Relaxed structures: Zn4S3Te

One point defect at a time was put into Zn4S3Te: S vacancy (site 5 of 6); Zn interstitial. The perfect cell has 48 atoms. Its lattice was held, and the atoms relaxed.

A neutral S vacancy (site 5 of 6) in Zn4S3Te (R3m), 48-atom cell, relaxed in HSE06:
47
Lattice="0 -6.8659 0 5.9461 -3.433 0 1.982 1.1443 25.9545" pbc="T T T"
Zn 1.849 -3.51 0.031
S 3.893 -6.895 2.322
S 5.886 -3.48 2.322
S 1.913 -3.473 2.372
Zn 5.873 -8.053 3.088
Zn 3.911 -4.617 3.097
Zn 1.921 -1.171 3.097
S 5.911 -8.03 5.454
S 3.937 -4.595 5.46
S 1.953 -1.159 5.46
Zn 1.955 -5.734 6.212
Zn 5.922 -5.739 6.212
Zn 3.937 -2.304 6.215
S 1.986 -5.716 8.578
S 5.953 -5.721 8.578
S 3.967 -2.287 8.578
Zn 3.971 -6.861 9.329
Zn 1.991 -3.428 9.344
Zn 5.954 -3.429 9.329
Te 4.025 -6.834 11.994
Te 2.051 -3.393 12.015
Te 6.004 -3.396 11.994
Zn 6.014 -7.971 13.159
Zn 4.039 -4.553 13.169
Zn 2.041 -1.092 13.169
S 6.038 -7.957 15.5
S 4.085 -4.543 15.51
S 2.072 -1.057 15.51
Zn 4.044 -2.243 16.2
Zn 6.085 -5.685 16.29
Zn 2.083 -5.62 16.29
Te 3.975 -2.282 18.839
Te 6.229 -5.732 18.983
Te 2.114 -5.471 18.983
Zn 4.092 -6.82 19.831
Zn 6.05 -3.345 19.831
Zn 2.222 -3.294 20.612
S 3.883 -6.853 22.177
S 5.916 -3.51 22.177
Zn 3.753 -4.432 22.714
Zn 2.002 -1.4 22.714
Zn 5.475 -1.416 23.023
S 7.844 -4.678 25.128
S 3.835 -4.6 25.128
S 5.852 -1.199 25.27
Zn 5.834 -5.73 25.902
Zn 7.865 -2.381 25.902

A neutral S vacancy (site 5 of 6) in Zn4S3Te (R3m), 48-atom cell, relaxed in PBEsol:
47
Lattice="0 -6.7805 0 5.8721 -3.3903 0 1.9574 1.1301 25.6142" pbc="T T T"
Zn 1.824 -3.467 0.011
S 3.843 -6.808 2.281
S 1.888 -3.43 2.331
S 5.812 -3.439 2.281
Zn 5.797 -7.954 3.031
Zn 3.86 -4.559 3.043
Zn 1.897 -1.158 3.043
S 5.836 -7.931 5.374
S 3.887 -4.538 5.382
S 1.928 -1.145 5.382
Zn 1.929 -5.662 6.12
Zn 5.848 -5.669 6.12
Zn 3.886 -2.277 6.123
S 5.879 -5.65 8.462
S 1.961 -5.644 8.462
S 3.917 -2.259 8.463
Zn 3.921 -6.776 9.199
Zn 1.966 -3.385 9.219
Zn 5.879 -3.387 9.199
Te 3.98 -6.747 11.835
Te 5.934 -3.351 11.835
Te 2.033 -3.346 11.863
Zn 5.944 -7.869 13.001
Zn 3.997 -4.495 13.013
Zn 2.02 -1.071 13.013
S 5.968 -7.855 15.312
S 4.047 -4.485 15.325
S 2.054 -1.033 15.325
Zn 4 -2.211 15.997
Zn 6.022 -5.613 16.092
Zn 2.065 -5.539 16.092
Te 3.899 -2.269 18.607
Te 6.176 -5.669 18.76
Te 2.093 -5.378 18.76
Zn 4.047 -6.74 19.579
Zn 5.973 -3.296 19.579
Zn 2.191 -3.256 20.445
S 3.82 -6.77 21.881
S 5.834 -3.478 21.881
Zn 3.675 -4.372 22.388
Zn 1.966 -1.412 22.388
Zn 5.407 -1.399 22.713
S 7.743 -4.623 24.778
S 3.783 -4.544 24.778
S 5.781 -1.183 24.939
Zn 5.757 -5.655 25.545
Zn 7.768 -2.357 25.545

A neutral S vacancy (site 5 of 6) in Zn4S3Te (R3m), 48-atom cell, relaxed in r2SCAN:
47
Lattice="0 -6.8254 0 5.911 -3.4127 0 1.9703 1.1376 25.7916" pbc="T T T"
Zn 1.832 -3.492 0.021
S 3.867 -6.854 2.3
S 5.85 -3.462 2.3
S 1.9 -3.454 2.351
Zn 5.835 -8.007 3.058
Zn 3.886 -4.59 3.069
Zn 1.909 -1.165 3.069
S 5.875 -7.984 5.413
S 3.913 -4.568 5.42
S 1.941 -1.152 5.42
Zn 1.942 -5.7 6.166
Zn 5.887 -5.706 6.166
Zn 3.913 -2.291 6.168
S 1.975 -5.681 8.52
S 5.919 -5.687 8.52
S 3.945 -2.273 8.52
Zn 3.949 -6.82 9.267
Zn 1.981 -3.407 9.284
Zn 5.92 -3.408 9.267
Te 4.004 -6.792 11.921
Te 2.043 -3.371 11.945
Te 5.972 -3.374 11.921
Zn 5.981 -7.922 13.083
Zn 4.02 -4.525 13.094
Zn 2.032 -1.082 13.094
S 6.008 -7.907 15.41
S 4.068 -4.514 15.421
S 2.065 -1.045 15.421
Zn 4.026 -2.226 16.105
Zn 2.077 -5.581 16.198
Zn 6.057 -5.65 16.198
Te 3.952 -2.269 18.731
Te 6.2 -5.695 18.883
Te 2.108 -5.434 18.883
Zn 4.076 -6.782 19.722
Zn 6.016 -3.318 19.722
Zn 2.213 -3.273 20.535
S 3.853 -6.816 22.043
S 5.875 -3.493 22.043
Zn 3.698 -4.392 22.546
Zn 1.986 -1.427 22.546
Zn 5.436 -1.412 22.882
S 7.794 -4.656 24.955
S 3.806 -4.573 24.955
S 5.817 -1.192 25.113
Zn 5.795 -5.693 25.727
Zn 7.818 -2.373 25.727

A neutral Zn interstitial in Zn4S3Te (R3m), 48-atom cell, relaxed in HSE06:
49
Lattice="0 -6.8659 0 5.9461 -3.433 0 1.982 1.1443 25.9545" pbc="T T T"
Zn 3.962 -6.865 0.157
Zn 1.984 -3.432 0.159
Zn 5.946 -3.435 0.157
S 3.963 -6.866 2.485
S 1.983 -3.433 2.488
S 5.946 -3.434 2.485
Zn 5.945 -8.011 3.177
Zn 3.965 -4.578 3.179
Zn 1.982 -1.143 3.179
S 5.941 -8.013 5.507
S 3.969 -4.58 5.508
S 1.982 -1.139 5.508
Zn 1.982 -5.711 6.199
Zn 5.955 -5.727 6.199
Zn 3.955 -2.294 6.199
S 1.982 -5.708 8.53
S 5.958 -5.729 8.53
S 3.952 -2.296 8.53
Zn 3.964 -6.866 9.188
Zn 5.946 -3.433 9.188
Zn 1.982 -3.433 9.291
Te 3.964 -6.866 11.792
Te 5.946 -3.433 11.792
Te 1.982 -3.433 11.94
Zn 5.894 -8.04 12.95
Zn 4.016 -4.607 12.951
Zn 1.982 -1.084 12.951
S 5.784 -8.104 15.255
S 4.126 -4.671 15.255
S 1.982 -0.957 15.255
Zn 6.095 -5.808 15.9
Zn 1.982 -5.55 15.9
Zn 3.815 -2.375 15.9
Zn 1.982 -3.433 17.401
Te 1.982 -5.793 18.887
Te 5.884 -5.686 18.887
Te 4.027 -2.253 18.887
Zn 3.964 -6.866 20.111
Zn 1.982 -3.433 20.088
Zn 5.946 -3.433 20.111
S 3.964 -6.866 22.413
S 1.982 -3.433 22.381
S 5.946 -3.433 22.413
Zn 5.946 -8.01 23.089
Zn 3.964 -4.577 23.089
Zn 1.982 -1.145 23.089
S 5.949 -8.009 25.419
S 3.961 -4.575 25.419
S 1.982 -1.148 25.419

A neutral Zn interstitial in Zn4S3Te (R3m), 48-atom cell, relaxed in PBEsol:
49
Lattice="0 -6.7805 0 5.8721 -3.3903 0 1.9574 1.1301 25.6142" pbc="T T T"
Zn 3.911 -6.779 0.145
Zn 1.96 -3.389 0.148
Zn 5.872 -3.394 0.145
S 3.914 -6.78 2.45
S 1.959 -3.39 2.454
S 5.872 -3.392 2.45
Zn 5.871 -7.911 3.128
Zn 3.916 -4.521 3.132
Zn 1.957 -1.129 3.132
S 5.867 -7.913 5.435
S 3.92 -4.523 5.438
S 1.958 -1.124 5.438
Zn 5.881 -5.656 6.116
Zn 1.957 -5.64 6.116
Zn 3.907 -2.265 6.116
S 5.885 -5.658 8.423
S 1.957 -5.636 8.423
S 3.903 -2.267 8.423
Zn 3.915 -6.78 9.068
Zn 5.872 -3.39 9.068
Zn 1.958 -3.39 9.173
Te 3.915 -6.78 11.648
Te 5.872 -3.39 11.648
Te 1.958 -3.39 11.79
Zn 5.824 -7.939 12.805
Zn 3.964 -4.548 12.805
Zn 1.958 -1.074 12.805
S 5.725 -7.995 15.081
S 4.061 -4.605 15.081
S 1.957 -0.961 15.081
Zn 5.997 -5.723 15.732
Zn 1.957 -5.506 15.732
Zn 3.789 -2.333 15.732
Zn 1.957 -3.39 17.136
Te 1.957 -5.742 18.607
Te 5.793 -5.605 18.607
Te 3.993 -2.215 18.607
Zn 1.957 -3.391 19.771
Zn 3.914 -6.781 19.855
Zn 5.872 -3.391 19.855
S 1.957 -3.391 22.049
S 3.914 -6.78 22.122
S 5.872 -3.391 22.122
Zn 5.88 -7.906 22.772
Zn 3.906 -4.515 22.772
Zn 1.957 -1.141 22.772
S 5.877 -7.908 25.079
S 3.909 -4.517 25.079
S 1.958 -1.136 25.079

A neutral Zn interstitial in Zn4S3Te (R3m), 48-atom cell, relaxed in r2SCAN:
49
Lattice="0 -6.8254 0 5.911 -3.4127 0 1.9703 1.1376 25.7916" pbc="T T T"
Zn 3.938 -6.824 0.151
Zn 1.973 -3.411 0.154
Zn 5.911 -3.415 0.151
S 3.94 -6.825 2.467
S 1.971 -3.412 2.471
S 5.911 -3.414 2.467
Zn 5.91 -7.964 3.153
Zn 3.942 -4.551 3.156
Zn 1.97 -1.136 3.156
S 5.906 -7.966 5.471
S 3.947 -4.553 5.472
S 1.971 -1.131 5.472
Zn 1.97 -5.676 6.158
Zn 5.921 -5.694 6.158
Zn 3.931 -2.281 6.158
S 1.97 -5.672 8.476
S 5.925 -5.696 8.476
S 3.927 -2.283 8.476
Zn 3.941 -6.825 9.129
Zn 5.911 -3.413 9.129
Zn 1.97 -3.413 9.241
Te 3.941 -6.825 11.721
Te 5.911 -3.413 11.721
Te 1.97 -3.413 11.879
Zn 5.857 -7.994 12.88
Zn 3.995 -4.582 12.88
Zn 1.97 -1.075 12.88
S 5.74 -8.062 15.167
S 4.112 -4.649 15.167
S 1.97 -0.94 15.167
Zn 6.073 -5.781 15.815
Zn 1.97 -5.501 15.815
Zn 3.779 -2.369 15.815
Zn 1.97 -3.413 17.285
Te 1.97 -5.765 18.761
Te 5.844 -5.649 18.761
Te 4.007 -2.237 18.762
Zn 1.97 -3.413 19.942
Zn 3.94 -6.826 19.988
Zn 5.911 -3.413 19.988
S 1.97 -3.413 22.225
S 3.94 -6.825 22.272
S 5.911 -3.413 22.272
Zn 5.914 -7.961 22.938
Zn 3.937 -4.548 22.938
Zn 1.97 -1.142 22.938
S 5.914 -7.961 25.256
S 3.937 -4.548 25.256
S 1.971 -1.142 25.256
